Relaxed structures: Hf2ZrIrAu2Al3

One point defect at a time was put into Hf2ZrIrAu2Al3: Hf-on-Al antisite (site 2 of 2); Zr vacancy; Au vacancy. The perfect cell has 36 atoms. Its lattice was held, and the atoms relaxed.

A neutral Hf-on-Al antisite (site 2 of 2) in Hf2ZrIrAu2Al3 (Amm2), 36-atom cell, relaxed in r2SCAN:
36
Lattice="4.1064 0 6.7056 4.1064 0 -6.7056 0 11.6899 0" pbc="T T T"
Zr 4.11 5.86 -5.935
Ir 4.108 0.002 -5.388
Hf 4.032 3.51 -3.319
Hf 4.094 8.21 -3.35
Zr 4.05 11.644 -2.584
Au 6.16 1.99 -1.971
Ir 4.109 5.849 -1.994
Au 2.053 9.688 -2.001
Au 6.16 9.713 -2.011
Au 2.053 1.976 -1.945
Al 2.053 4.464 -1.151
Al 6.16 4.467 -1.168
Al 2.053 7.243 -1.164
Al 6.16 7.254 -1.177
Al 2.053 11.626 -0.302
Al 6.16 11.686 -0.291
Hf 4.171 2.4 -0.05
Hf 8.148 2.4 -0.05
Hf 4.11 9.278 -0.025
Zr 4.103 5.86 0.771
Ir 4.105 0.002 1.317
Au 2.053 3.942 1.372
Au 6.16 3.906 1.381
Au 2.053 7.807 1.38
Au 6.16 7.801 1.364
Hf 2.053 1.413 2.146
Al 2.053 10.233 2.141
Al 6.16 1.392 2.169
Al 6.16 10.269 2.16
Al 2.053 5.863 3.114
Al 6.16 5.869 3.112
Hf 4.181 3.51 3.386
Hf 4.118 8.21 3.356
Zr 4.163 11.644 4.122
Ir 4.104 5.849 4.711
Hf 4.102 9.278 6.681

A neutral Hf-on-Al antisite (site 2 of 2) in Hf2ZrIrAu2Al3 (Amm2), 36-atom cell, relaxed in PBEsol:
36
Lattice="4.0817 0 6.6765 4.0817 0 -6.6765 0 11.6415 0" pbc="T T T"
Zr 4.085 5.835 -5.909
Ir 4.081 11.639 -5.367
Hf 4.012 3.493 -3.308
Hf 4.071 8.176 -3.335
Zr 4.03 11.596 -2.578
Au 6.123 1.986 -1.962
Ir 4.084 5.824 -1.985
Au 2.041 9.649 -1.989
Au 6.123 9.672 -1.997
Au 2.041 1.967 -1.943
Al 6.123 4.444 -1.158
Al 2.041 7.216 -1.153
Al 6.123 7.227 -1.165
Al 2.041 4.44 -1.143
Al 6.123 0 -0.3
Al 2.041 11.585 -0.307
Hf 4.137 2.386 -0.051
Hf 8.108 2.386 -0.051
Hf 4.086 9.241 -0.025
Zr 4.079 5.835 0.767
Ir 4.082 11.639 1.309
Au 2.041 3.929 1.369
Au 6.123 3.887 1.374
Au 2.041 7.775 1.375
Au 6.123 7.771 1.359
Hf 2.041 1.41 2.14
Al 2.041 10.193 2.142
Al 6.123 1.392 2.165
Al 6.123 10.224 2.161
Al 2.041 5.84 3.094
Al 6.123 5.844 3.089
Hf 4.093 8.176 3.342
Hf 4.151 3.493 3.368
Zr 4.133 11.596 4.099
Ir 4.08 5.824 4.692
Hf 4.078 9.241 6.651

A neutral Zr vacancy in Hf2ZrIrAu2Al3 (Amm2), 36-atom cell, relaxed in r2SCAN:
{"group": "Amm2", "cell": {"a": 11.69, "b": 8.213, "c": 13.411}, "sites": [["Al", "4d", 0, 0.2443, 0.4824], ["Al", "4e", 0.5, 0.25, 0.2283], ["Al", "8f", 0.1185, 0.2474, 0.1646], ["Al", "8f", 0.3808, 0.2484, 0.4099], ["Au", "8f", 0.1671, 0.2498, 0.3542], ["Au", "8f", 0.3312, 0.2497, 0.0998], ["Hf", "4c", 0.197, 0, 0.0039], ["Hf", "4c", 0.2004, 0, 0.5005], ["Hf", "4c", 0.294, 0, 0.7457], ["Hf", "4c", 0.2959, 0, 0.2485], ["Ir", "2a", 0, 0, 0.1018], ["Ir", "2a", 0, 0, 0.6048], ["Ir", "2b", 0.5, 0, 0.3475], ["Ir", "2b", 0.5, 0, 0.8467], ["Zr", "2a", 0, 0, 0.8087], ["Zr", "2b", 0.5, 0, 0.0529], ["Zr", "2b", 0.5, 0, 0.5552]]}

A neutral Zr vacancy in Hf2ZrIrAu2Al3 (Amm2), 36-atom cell, relaxed in PBEsol:
{"group": "Amm2", "cell": {"a": 11.642, "b": 8.163, "c": 13.353}, "sites": [["Al", "4d", 0, 0.243, 0.4811], ["Al", "4e", 0.5, 0.2498, 0.728], ["Al", "8f", 0.1187, 0.2466, 0.1648], ["Al", "8f", 0.3803, 0.2486, 0.4107], ["Au", "8f", 0.1671, 0.2488, 0.3538], ["Au", "8f", 0.3312, 0.2496, 0.1001], ["Hf", "4c", 0.1977, 0, 0.0026], ["Hf", "4c", 0.201, 0, 0.5009], ["Hf", "4c", 0.2938, 0, 0.7463], ["Hf", "4c", 0.2964, 0, 0.2482], ["Ir", "2a", 0, 0, 0.0997], ["Ir", "2a", 0, 0, 0.6053], ["Ir", "2b", 0.5, 0, 0.3477], ["Ir", "2b", 0.5, 0, 0.8472], ["Zr", "2a", 0, 0, 0.8093], ["Zr", "2b", 0.5, 0, 0.0533], ["Zr", "2b", 0.5, 0, 0.5555]]}

A neutral Au vacancy in Hf2ZrIrAu2Al3 (Amm2), 36-atom cell, relaxed in r2SCAN:
35
Lattice="4.1064 0 6.7056 4.1064 0 -6.7056 0 11.6899 0" pbc="T T T"
Zr 4.113 5.843 -5.948
Ir 4.102 0.015 -5.374
Hf 4.079 3.468 -3.385
Hf 4.107 8.221 -3.347
Zr 4.107 0.001 -2.596
Au 2.053 1.971 -1.987
Ir 4.104 5.834 -2.022
Au 2.053 9.728 -1.989
Au 6.16 9.763 -1.979
Al 2.053 4.447 -1.166
Al 6.16 4.404 -1.226
Al 2.053 7.243 -1.191
Al 6.16 7.254 -1.183
Al 2.053 0.006 -0.254
Al 6.16 0.023 -0.248
Hf 0.024 2.393 0.014
Hf 4.082 2.393 0.014
Hf 0.004 9.321 0.003
Hf 4.103 9.321 0.003
Zr 4.1 5.843 0.758
Ir 4.111 0.015 1.332
Au 6.16 3.851 1.308
Au 2.053 3.834 1.413
Au 2.053 7.819 1.365
Au 6.16 7.814 1.375
Al 2.053 1.382 2.231
Al 6.16 1.398 2.165
Al 2.053 10.306 2.181
Al 6.16 10.29 2.181
Al 2.053 5.831 3.094
Al 6.16 5.825 3.074
Hf 4.134 3.468 3.321
Hf 4.106 8.221 3.358
Zr 4.105 0.001 4.11
Ir 4.108 5.834 4.684

A neutral Au vacancy in Hf2ZrIrAu2Al3 (Amm2), 36-atom cell, relaxed in PBEsol:
35
Lattice="4.0817 0 6.6765 4.0817 0 -6.6765 0 11.6415 0" pbc="T T T"
Zr 4.087 5.818 -5.926
Ir 4.078 0.014 -5.346
Hf 4.064 3.448 -3.37
Hf 4.082 8.191 -3.335
Zr 4.091 0.008 -2.578
Au 2.041 1.963 -1.974
Ir 4.08 5.808 -2.014
Au 2.041 9.69 -1.977
Au 6.123 9.718 -1.966
Al 2.041 4.423 -1.155
Al 6.123 4.363 -1.226
Al 2.041 7.218 -1.183
Al 6.123 7.222 -1.172
Al 2.041 0.007 -0.258
Al 6.123 0.045 -0.269
Hf 0.012 2.379 0.005
Hf 4.07 2.379 0.005
Hf 0.002 9.283 0.002
Hf 4.08 9.283 0.002
Zr 4.077 5.818 0.751
Ir 4.086 0.014 1.331
Au 6.123 3.834 1.304
Au 2.041 3.82 1.4
Au 2.041 7.787 1.358
Au 6.123 7.782 1.37
Al 2.041 1.384 2.241
Al 6.123 1.395 2.166
Al 6.123 10.248 2.176
Al 2.041 10.258 2.177
Al 2.041 5.81 3.07
Al 6.123 5.796 3.052
Hf 4.1 3.448 3.307
Hf 4.082 8.191 3.342
Zr 4.072 0.008 4.098
Ir 4.084 5.808 4.662
